Computed properties of AlGaSeS (Pm)

AlGaSeS was modelled from Ga2SeS (P2/m; itself made from GaS by substitution) by replacing 50% of the Ga by Al in an ordered pattern.

How was it computed?
The geometry is from HSE06+D3 (VASP, 450 eV cutoff) under symmetry constraints. Values from r2SCAN+D3(BJ) (our DFT code) and the machine-learned potential PET-OMat-S+D3(BJ) follow a separate relaxation.

Computing times, on virtual CPUs of a shared AMD EPYC server
Method | k-points | One run
HSE06+D3 (VASP) | 2×4×2 | not given
r2SCAN+D3(BJ) (our DFT code) | 4×6×3 | 54 s on 1 CPU
r2SCAN (VASP) | 4×6×3 | not given
SCAN+rVV10 (VASP) | 4×6×3 | not given
RS-DDH (VASP) | 2×4×2 | not given
PET-OMat-S+D3(BJ) | n/a | under 1 s on 1 CPU
One run is the wall time to compute the 8-atom cell from scratch, at fixed geometry with those k-points, plus any analysis of its bands, orbitals and charges, which differs between methods. One run of RS-DDH (VASP) leaves out the run for its permittivity. Semilocal runs correct the energies, forces and stresses of HSE06+D3 (VASP) for a coarse k-mesh, and a single run's time leaves them out.

The formation energy's elemental references include the S8 molecule. HSE06+D3 (VASP): In tests on layered crystals, this functional mostly had a layer's own lattice within 1%, but put the layers 2 to 3% too far apart. The HSE06+D3 k-mesh is coarse, which can put its gap about 0.1 eV off.

Where are the atoms?
The crystal is monoclinic (Pm). Its primitive cell in POSCAR format:
AlGaSeS
1.0
6.3546 0 0.0426
0 3.673 0
-2.0668 0 8.141
S Ga Al Se
2 2 2 2
Direct
0.7478 0.5 0.7224
0.2561 0.5 0.2745
0.9478 0 0.86
0.5467 0.5 0.1405
0.0537 0 0.1664
0.4557 0.5 0.834
0.2353 0 0.703
0.7568 0 0.2992

What is known of its stability?
At 0 K, HSE06+D3 finds no imaginary vibration at the zone centre. Its HSE06+D3 energy of mixing from Ga2SeS and Al2SeS in the P2/m structure is −18 meV/atom.

What does the calculation predict?
Property | HSE06+D3 | r2SCAN+D3(BJ) | PET-OMat-S+D3(BJ)
Band gap (eV) | 2.25 | 1.68 | n/a
Formation energy (eV/atom) | n/a | −0.862 | −0.726
Volume per atom (Å³) | 23.79 | 23.28 | 23.03
Bulk modulus (GPa) | n/a | n/a | 32
Harmonic-mean electron mass (m_e) | n/a | 0.482 | n/a

In HSE06+D3 the valence edge is mainly Se p and S p. rVV10 in the program VASP disagrees on the harmonic-mean electron mass, giving 0.185 m_e.